Relaxed structures: InAl3B2As6

In InAl3B2As6, one B atom in 4 (site 1 of 2) was replaced by Si, Ge or Hg. All runs used one cell of 24 atoms, in which the atoms and the lattice relaxed.

InAl3B2As6 (P1), relaxed in r2SCAN+D3(BJ)-ATM:
24
Lattice="-0.0001 7.6902 -0.0007 2.2164 3.8456 -6.2791 -10.1702 -1.9224 -0.0693" pbc="T T T"
Al -7.849 1.923 -6.298
Al -7.849 5.768 -6.298
As -4.833 3.845 -4.074
As -4.833 7.69 -4.075
As -0.98 5.771 -3.993
As -0.98 9.616 -3.993
As -7.711 1.922 -3.901
As -7.711 5.767 -3.901
B -5.769 1.922 -3.222
Al -8.927 3.845 -3.168
In -2.409 3.848 -3.206
B -5.769 5.767 -3.222
Al -8.927 7.69 -3.169
In -2.409 7.693 -3.206
As -5.851 1.922 -0.889
As -5.851 5.767 -0.889
As -8.836 0 -0.776
As -8.836 3.845 -0.776
As -2.221 0 -0.68
As -2.221 3.845 -0.68
B -6.874 -0.001 -0.081
Al -3.489 1.923 -0.061
B -6.874 3.845 -0.081
Al -3.489 5.768 -0.061

Si substituting for B (site 1 of 2) in InAl3B2As6 (P1), 1 in 4, spin-polarized, relaxed in r2SCAN:
24
Lattice="0.0035 7.8784 -0.0349 2.2716 3.9687 -6.4317 -10.1853 -1.9741 0.0195" pbc="T T T"
Al -7.824 5.902 -6.367
Si -4.46 7.914 -6.423
Al -7.734 2.027 -6.321
As -4.863 3.975 -4.143
As -0.982 5.914 -4.103
As -1.038 9.88 -4.13
As -7.708 1.953 -3.897
As -7.728 5.941 -3.938
As -4.855 7.865 -3.898
In -2.433 3.976 -3.277
B -5.782 1.863 -3.155
Al -8.905 3.949 -3.215
B -5.785 6.012 -3.218
Al -8.973 7.89 -3.219
In -2.336 7.886 -3.228
As -5.778 6.127 -1.006
As -5.777 1.761 -0.945
As -8.841 0.008 -0.758
As -8.968 3.921 -0.788
As -2.257 3.933 -0.714
As -2.137 0.003 -0.643
B -6.843 0.022 -0.141
Al -3.44 1.933 -0.052
Al -3.441 5.945 -0.082

Si substituting for B (site 1 of 2) in InAl3B2As6 (P1), 1 in 4, spin-polarized, relaxed in PBEsol:
24
Lattice="0.0023 7.847 -0.0338 2.256 3.9518 -6.3974 -10.172 -1.9648 0" pbc="T T T"
Al -7.831 5.874 -6.35
Si -4.46 7.882 -6.401
Al -7.726 2.021 -6.303
As -4.882 3.956 -4.135
As -0.992 5.888 -4.086
As -1.054 9.844 -4.111
As -7.689 1.944 -3.886
As -7.714 5.921 -3.927
As -4.858 7.836 -3.881
In -2.453 3.963 -3.269
B -5.768 1.868 -3.154
Al -8.899 3.933 -3.224
B -5.777 5.982 -3.216
Al -8.975 7.861 -3.224
In -2.344 7.852 -3.21
As -5.776 1.746 -0.959
As -5.781 6.113 -1.018
As -8.816 0.012 -0.768
As -8.954 3.902 -0.802
As -2.257 3.917 -0.715
As -2.126 0.003 -0.634
B -6.832 0.023 -0.143
Al -3.448 1.923 -0.066
Al -3.45 5.923 -0.095

Si substituting for B (site 1 of 2) in InAl3B2As6 (P1), 1 in 4, spin-polarized, relaxed in r2SCAN+D3(BJ)-ATM:
24
Lattice="0.0021 7.8463 -0.0337 2.2605 3.9513 -6.4047 -10.1516 -1.9643 0.0145" pbc="T T T"
Si -4.446 7.882 -6.398
Al -7.712 2.019 -6.299
Al -7.803 5.878 -6.345
As -4.853 3.953 -4.127
As -0.981 5.889 -4.087
As -1.037 9.839 -4.113
As -7.683 1.947 -3.884
As -7.706 5.918 -3.924
As -4.842 7.835 -3.886
In -2.431 3.959 -3.265
Al -8.879 3.934 -3.206
B -5.769 5.986 -3.207
Al -8.947 7.859 -3.21
In -2.334 7.853 -3.215
B -5.759 1.866 -3.149
As -5.762 6.102 -1.003
As -5.758 1.756 -0.944
As -8.812 0.01 -0.759
As -8.937 3.906 -0.788
As -2.249 3.917 -0.711
As -2.129 0.003 -0.64
B -6.82 0.021 -0.14
Al -3.431 1.925 -0.054
Al -3.434 5.921 -0.084

Ge substituting for B (site 1 of 2) in InAl3B2As6 (P1), 1 in 4, relaxed in r2SCAN:
24
Lattice="0.0051 7.9028 -0.0186 2.2852 3.9681 -6.4494 -10.2033 -1.9822 0.0297" pbc="T T T"
Al -7.837 5.901 -6.367
Ge -4.438 7.915 -6.421
Al -7.724 2.014 -6.324
As -4.864 3.986 -4.143
As -0.99 5.93 -4.118
As -1.04 9.901 -4.125
As -7.719 1.951 -3.894
As -7.739 5.952 -3.927
As -4.86 7.893 -3.837
In -2.429 3.983 -3.279
Al -8.927 3.953 -3.212
B -5.795 6.036 -3.197
Al -8.988 7.905 -3.203
In -2.327 7.903 -3.201
B -5.799 1.838 -3.139
As -5.759 1.717 -0.966
As -5.762 6.185 -0.999
As -9.033 3.924 -0.792
As -8.854 0.006 -0.749
As -2.271 3.943 -0.709
As -2.119 0.01 -0.631
B -6.849 0.016 -0.144
Al -3.442 1.929 -0.053
Al -3.429 5.975 -0.066

Ge substituting for B (site 1 of 2) in InAl3B2As6 (P1), 1 in 4, relaxed in PBEsol:
24
Lattice="0.0035 7.8662 -0.0173 2.2704 3.9483 -6.4184 -10.1891 -1.971 0.012" pbc="T T T"
Al -7.842 5.869 -6.351
Ge -4.436 7.878 -6.398
Al -7.711 2.007 -6.307
As -4.885 3.96 -4.133
As -1.004 5.899 -4.101
As -1.058 9.856 -4.109
As -7.7 1.942 -3.885
As -7.725 5.928 -3.919
As -4.862 7.858 -3.819
In -2.45 3.964 -3.27
Al -8.923 3.935 -3.222
B -5.788 5.997 -3.195
Al -8.99 7.872 -3.209
In -2.336 7.863 -3.18
B -5.782 1.852 -3.142
As -5.756 1.704 -0.978
As -5.763 6.165 -1.012
As -8.827 0.011 -0.761
As -9.018 3.903 -0.805
As -2.271 3.925 -0.71
As -2.106 0.011 -0.62
B -6.837 0.017 -0.152
Al -3.45 1.919 -0.065
Al -3.437 5.951 -0.079

Ge substituting for B (site 1 of 2) in InAl3B2As6 (P1), 1 in 4, relaxed in r2SCAN+D3(BJ)-ATM:
24
Lattice="0.0031 7.8693 -0.0154 2.2747 3.9482 -6.4226 -10.1681 -1.9713 0.026" pbc="T T T"
Ge -4.421 7.88 -6.393
Al -7.698 2.005 -6.301
Al -7.813 5.875 -6.342
As -4.855 3.958 -4.126
As -0.991 5.901 -4.099
As -1.041 9.857 -4.107
As -7.693 1.944 -3.881
As -7.716 5.928 -3.911
As -4.847 7.862 -3.821
In -2.429 3.961 -3.264
Al -8.9 3.936 -3.2
B -5.779 6.01 -3.181
Al -8.962 7.873 -3.191
In -2.325 7.866 -3.186
B -5.774 1.844 -3.133
As -5.739 1.712 -0.964
As -5.744 6.16 -0.994
As -8.823 0.009 -0.75
As -9 3.91 -0.789
As -2.263 3.927 -0.703
As -2.109 0.011 -0.628
B -6.824 0.015 -0.147
Al -3.433 1.921 -0.054
Al -3.421 5.952 -0.067

Hg substituting for B (site 1 of 2) in InAl3B2As6 (P1), 1 in 4, relaxed in r2SCAN:
24
Lattice="0.0795 8.0081 -0.1446 2.3343 4.1472 -6.5138 -10.2607 -2.1085 0.0674" pbc="T T T"
Al -7.881 5.98 -6.467
Al -7.689 2.039 -6.347
As -4.754 4.277 -4.326
As -0.879 6.128 -4.255
As -0.96 10.082 -4.252
As -7.67 5.989 -4.012
As -4.773 7.957 -3.997
As -7.714 1.91 -3.895
In -2.349 4.187 -3.4
B -5.669 6.118 -3.373
Al -8.951 7.943 -3.302
In -2.262 8.073 -3.273
Al -8.888 3.982 -3.245
B -5.965 1.451 -2.982
As -5.655 6.256 -1.108
As -5.804 1.684 -0.945
As -9.203 3.816 -0.884
As -2.3 3.956 -0.813
As -8.874 -0.098 -0.71
As -2.107 -0.004 -0.564
Al -3.373 6.047 -0.154
B -6.873 0.057 -0.052
Al -3.474 1.941 -0.128
Hg -6.711 4.098 -0.121

Hg substituting for B (site 1 of 2) in InAl3B2As6 (P1), 1 in 4, relaxed in PBEsol (doubtful: this method may have relaxed the cell to another structure than the given one):
24
Lattice="0.0282 7.7641 0.0248 2.311 3.8698 -6.4294 -10.3203 -1.9776 0.002" pbc="T T T"
Al -7.792 1.889 -6.339
Al -7.959 5.705 -6.345
As -4.873 3.87 -4.097
As -1.009 5.837 -4.136
As -0.986 9.689 -4.062
As -7.751 1.878 -3.911
As -7.751 5.79 -3.9
As -4.872 7.741 -3.831
Al -9.054 3.831 -3.236
In -2.427 3.893 -3.222
B -5.805 5.885 -3.162
Al -9.035 7.719 -3.168
B -5.834 1.787 -3.144
In -2.386 7.747 -3.095
As -5.844 1.683 -0.999
As -5.765 6.052 -0.969
As -9.263 3.774 -0.865
As -8.905 -0.037 -0.754
As -2.309 3.844 -0.658
As -2.112 0.044 -0.58
B -6.909 -0.006 -0.169
Al -3.585 1.877 -0.087
Hg -6.827 3.884 0.016
Al -3.459 5.894 -0.04

Hg substituting for B (site 1 of 2) in InAl3B2As6 (P1), 1 in 4, relaxed in r2SCAN+D3(BJ)-ATM:
24
Lattice="0.0771 7.9667 -0.1385 2.3222 4.1207 -6.4842 -10.23 -2.0949 0.0591" pbc="T T T"
Al -7.865 5.945 -6.443
Al -7.669 2.027 -6.326
As -4.75 4.237 -4.3
As -0.88 6.094 -4.235
As -0.961 10.028 -4.23
As -7.652 5.958 -3.997
As -4.761 7.918 -3.98
As -7.695 1.902 -3.885
In -2.349 4.162 -3.382
B -5.658 6.083 -3.356
Al -8.93 7.905 -3.292
In -2.263 8.029 -3.255
Al -8.867 3.961 -3.238
B -5.938 1.468 -2.983
As -5.643 6.223 -1.102
As -5.786 1.68 -0.946
As -9.175 3.797 -0.885
As -2.294 3.935 -0.805
As -8.848 -0.095 -0.715
As -2.098 -0.004 -0.56
Al -3.367 6.017 -0.153
B -6.853 0.051 -0.058
Al -3.469 1.931 -0.13
Hg -6.69 4.072 -0.117
